Crystal record: La4AgZn2Al (C2)

This crystal was derived from La4AgZn2Al (R-3m) by rearranging the Al and Ag atoms into a pattern of space group C2.

Method
Structure relaxed by PBEsol in our DFT code. Also run on that structure: the hybrid HSE06 (our DFT code) and the hybrid HSE12s (our DFT code).

Computing times, on virtual CPUs of a shared AMD EPYC server
Method | k-points | One run
PBEsol (our DFT code) | 4×4×4 | 4 min on 2 CPUs
r2SCAN (VASP) | 4×4×4 | not given
HSE06 (our DFT code) | 4×4×4 | 2 min on 16 CPUs
HSE12s (our DFT code) | 4×4×4 | 1.7 min on 16 CPUs
One run is the wall time to compute the 24-atom cell from scratch, at fixed geometry with those k-points, plus any analysis of its bands, orbitals and charges, which differs between methods.

HSE06 tends to make a metal's bands too wide and its moments too large, so a GGA is often nearer to measurement. HSE12s tends to make a metal's bands too wide and its moments too large, so a GGA is often nearer to measurement. HSE12s is a refit of the screened hybrid HSE06, with more exact exchange of half the range. The density of states is a broadened average over interpolated bands, and can be 20% or more from the value at the Fermi level itself. The k-mesh alone can make changes of about 3% in the density of states, so its trend here is hardly resolved.

Structure
The crystal is monoclinic, C2 (No. 5), with a = 9.139 Å, b = 15.784 Å, c = 9.133 Å, β = 109.7°. Its sites are Al 2b (0, 0.5010, 1/2), 2b (0, 0.8336, 1/2), 2a (0, 0.9974, 0); Ag 2b (0, 0.1672, 1/2), 2a (0, 0.3348, 0), 2a (0, 0.6663, 0); Zn 4c (0.255, 0.1644, 0.255), 4c (0.253, 0.4964, 0.252), 4c (0.245, 0.8394, 0.252); La 4c (0.374, 0.1674, 0.626), 4c (0.124, 0.0013, 0.376), 4c (0.124, 0.3334, 0.375), 4c (0.375, 0.0005, 0.125), 4c (0.373, 0.3317, 0.124), 4c (0.123, 0.1652, 0.876).

Properties
Property | Method and value
Formation energy (eV/atom) | PBEsol gives −0.274
Volume per atom (Å³) | PBEsol gives 25.84
Density of states within 0.4 eV of E_F (states/eV per atom) | PBEsol gives 0.92, HSE06 gives 0.73, HSE12s gives 0.77

It has no band gap in PBEsol, and the states at the Fermi level are mainly La d. It has none in HSE06 or HSE12s either. The machine-learned potential PET-OMAD-S has no result, as it relaxes the crystal to another structure.